Relaxed structures: Sr2FeO3

In Sr2FeO3, a fraction x of the Fe atoms was replaced by Cr. Every composition used one cell of 12 atoms with 2 of these sites, and the atoms and the lattice relaxed.

Sr2FeO3 (Immm), spin-polarized, relaxed in r2SCAN (VASP):
{"group": "Immm", "cell": {"a": 3.555, "b": 3.924, "c": 12.917}, "sites": [["Fe", "2a", 0, 0, 0], ["O", "2d", 0, 0.5, 0], ["O", "4i", 0, 0, 0.1566], ["Sr", "4i", 0, 0, 0.3512]]}

Sr2FeO3 (Immm), spin-polarized, relaxed in PBEsol (GPAW) (doubtful):
{"group": "Immm", "cell": {"a": 3.558, "b": 3.849, "c": 12.504}, "sites": [["Fe", "2a", 0, 0, 0], ["O", "2d", 0, 0.5, 0], ["O", "4i", 0, 0, 0.1539], ["Sr", "4i", 0, 0, 0.3546]]}

Sr4CrFeO6 (C2/m), spin-polarized, not the ground state, relaxed in PBEsol (GPAW):
{"group": "C2/m", "cell": {"a": 5.245, "b": 12.564, "c": 5.243, "beta": 94.95}, "sites": [["Cr", "2a", 0, 0, 0], ["Fe", "2d", 0, 0.5, 0.5], ["O", "4g", 0, 0.1583, 0], ["O", "4h", 0, 0.3504, 0.5], ["O", "4i", 0.2486, 0, 0.7418], ["Sr", "4g", 0, 0.354, 0], ["Sr", "4h", 0, 0.1463, 0.5]]}

Sr2CrO3 (Immm), spin-polarized, relaxed in r2SCAN (VASP):
{"group": "Immm", "cell": {"a": 3.535, "b": 3.956, "c": 12.923}, "sites": [["Cr", "2a", 0, 0, 0], ["O", "2d", 0, 0.5, 0], ["O", "4i", 0, 0, 0.1567], ["Sr", "4i", 0, 0, 0.3501]]}

Sr2CrO3 (Immm), spin-polarized, relaxed in PBEsol (GPAW) (doubtful):
{"group": "Immm", "cell": {"a": 3.586, "b": 3.784, "c": 12.768}, "sites": [["Cr", "2a", 0, 0, 0], ["O", "2d", 0, 0.5, 0], ["O", "4i", 0, 0, 0.1555], ["Sr", "4i", 0, 0, 0.3513]]}
